Relaxed structures: PdCu3

A uniaxial stress strained PdCu3 along [111]. Positive strain is tensile. The atoms and the rest of the lattice relaxed, so that the only stress is the imposed one.

PdCu3 (Pm-3m), relaxed in r2SCAN (VASP):
{"group": "Pm-3m", "cell": {"a": 3.677}, "sites": [["Cu", "3c", 0, 0.5, 0.5], ["Pd", "1a", 0, 0, 0]]}

PdCu3 (Pm-3m), relaxed in WC (GPAW):
{"group": "Pm-3m", "cell": {"a": 3.671}, "sites": [["Cu", "3c", 0, 0.5, 0.5], ["Pd", "1a", 0, 0, 0]]}

PdCu3 (Pm-3m), relaxed in vdW-DF2 (VASP):
{"group": "Pm-3m", "cell": {"a": 3.845}, "sites": [["Cu", "3c", 0, 0.5, 0.5], ["Pd", "1a", 0, 0, 0]]}

PdCu3 (Pm-3m), relaxed in HSE06 (VASP):
{"group": "Pm-3m", "cell": {"a": 3.714}, "sites": [["Cu", "3c", 0, 0.5, 0.5], ["Pd", "1a", 0, 0, 0]]}

PdCu3 (Pm-3m), -1% uniaxial strain along [111], relaxed in r2SCAN (VASP):
{"group": "R-3m", "cell": {"a": 5.216, "c": 6.305}, "sites": [["Cu", "9e", 0, 0.5, 0], ["Pd", "3a", 0, 0, 0]]}

PdCu3 (Pm-3m), -1% uniaxial strain along [111], relaxed in PBEsol (VASP):
{"group": "R-3m", "cell": {"a": 5.186, "c": 6.269}, "sites": [["Cu", "9e", 0, 0.5, 0], ["Pd", "3a", 0, 0, 0]]}

PdCu3 (Pm-3m), -1% uniaxial strain along [111], relaxed in WC (GPAW):
{"group": "R-3m", "cell": {"a": 5.208, "c": 6.295}, "sites": [["Cu", "9e", 0, 0.5, 0], ["Pd", "3a", 0, 0, 0]]}

PdCu3 (Pm-3m), -1% uniaxial strain along [111], relaxed in vdW-DF2 (VASP):
{"group": "R-3m", "cell": {"a": 5.455, "c": 6.593}, "sites": [["Cu", "9e", 0, 0.5, 0], ["Pd", "3a", 0, 0, 0]]}

PdCu3 (Pm-3m), -1% uniaxial strain along [111], relaxed in HSE06 (VASP):
{"group": "R-3m", "cell": {"a": 5.269, "c": 6.369}, "sites": [["Cu", "9e", 0, 0.5, 0], ["Pd", "3a", 0, 0, 0]]}

PdCu3 (Pm-3m), -2% uniaxial strain along [111], relaxed in r2SCAN (VASP):
{"group": "R-3m", "cell": {"a": 5.234, "c": 6.242}, "sites": [["Cu", "9e", 0, 0.5, 0], ["Pd", "3a", 0, 0, 0]]}

PdCu3 (Pm-3m), -2% uniaxial strain along [111], relaxed in PBEsol (VASP):
{"group": "R-3m", "cell": {"a": 5.203, "c": 6.206}, "sites": [["Cu", "9e", 0, 0.5, 0], ["Pd", "3a", 0, 0, 0]]}

PdCu3 (Pm-3m), -2% uniaxial strain along [111], relaxed in WC (GPAW):
{"group": "R-3m", "cell": {"a": 5.225, "c": 6.232}, "sites": [["Cu", "9e", 0, 0.5, 0], ["Pd", "3a", 0, 0, 0]]}

PdCu3 (Pm-3m), -2% uniaxial strain along [111], relaxed in vdW-DF2 (VASP):
{"group": "R-3m", "cell": {"a": 5.473, "c": 6.526}, "sites": [["Cu", "9e", 0, 0.5, 0], ["Pd", "3a", 0, 0, 0]]}

PdCu3 (Pm-3m), -2% uniaxial strain along [111], relaxed in HSE06 (VASP):
{"group": "R-3m", "cell": {"a": 5.285, "c": 6.304}, "sites": [["Cu", "9e", 0, 0.5, 0], ["Pd", "3a", 0, 0, 0]]}

PdCu3 (Pm-3m), -3% uniaxial strain along [111], relaxed in r2SCAN (VASP):
{"group": "R-3m", "cell": {"a": 5.251, "c": 6.178}, "sites": [["Cu", "9e", 0, 0.5, 0], ["Pd", "3a", 0, 0, 0]]}

PdCu3 (Pm-3m), -3% uniaxial strain along [111], relaxed in PBEsol (VASP):
{"group": "R-3m", "cell": {"a": 5.22, "c": 6.142}, "sites": [["Cu", "9e", 0, 0.5, 0], ["Pd", "3a", 0, 0, 0]]}

PdCu3 (Pm-3m), -3% uniaxial strain along [111], relaxed in WC (GPAW):
{"group": "R-3m", "cell": {"a": 5.243, "c": 6.168}, "sites": [["Cu", "9e", 0, 0.5, 0], ["Pd", "3a", 0, 0, 0]]}

PdCu3 (Pm-3m), -3% uniaxial strain along [111], relaxed in vdW-DF2 (VASP):
{"group": "R-3m", "cell": {"a": 5.494, "c": 6.459}, "sites": [["Cu", "9e", 0, 0.5, 0], ["Pd", "3a", 0, 0, 0]]}

PdCu3 (Pm-3m), -3% uniaxial strain along [111], relaxed in HSE06 (VASP):
{"group": "R-3m", "cell": {"a": 5.3, "c": 6.24}, "sites": [["Cu", "9e", 0, 0.5, 0], ["Pd", "3a", 0, 0, 0]]}

PdCu3 (Pm-3m), -3% uniaxial strain along [111], other dimensions held, relaxed in r2SCAN (VASP):
{"group": "R-3m", "cell": {"a": 5.2, "c": 6.178}, "sites": [["Cu", "9e", 0, 0.5, 0], ["Pd", "3a", 0, 0, 0]]}

PdCu3 (Pm-3m), -3% uniaxial strain along [111], other dimensions held, relaxed in PBEsol (VASP):
{"group": "R-3m", "cell": {"a": 5.17, "c": 6.142}, "sites": [["Cu", "9e", 0, 0.5, 0], ["Pd", "3a", 0, 0, 0]]}

PdCu3 (Pm-3m), -3% uniaxial strain along [111], other dimensions held, relaxed in WC (GPAW):
{"group": "R-3m", "cell": {"a": 5.192, "c": 6.168}, "sites": [["Cu", "9e", 0, 0.5, 0], ["Pd", "3a", 0, 0, 0]]}

PdCu3 (Pm-3m), -3% uniaxial strain along [111], other dimensions held, relaxed in vdW-DF2 (VASP):
{"group": "R-3m", "cell": {"a": 5.437, "c": 6.459}, "sites": [["Cu", "9e", 0, 0.5, 0], ["Pd", "3a", 0, 0, 0]]}

PdCu3 (Pm-3m), -3% uniaxial strain along [111], other dimensions held, relaxed in HSE06 (VASP):
{"group": "R-3m", "cell": {"a": 5.253, "c": 6.24}, "sites": [["Cu", "9e", 0, 0.5, 0], ["Pd", "3a", 0, 0, 0]]}
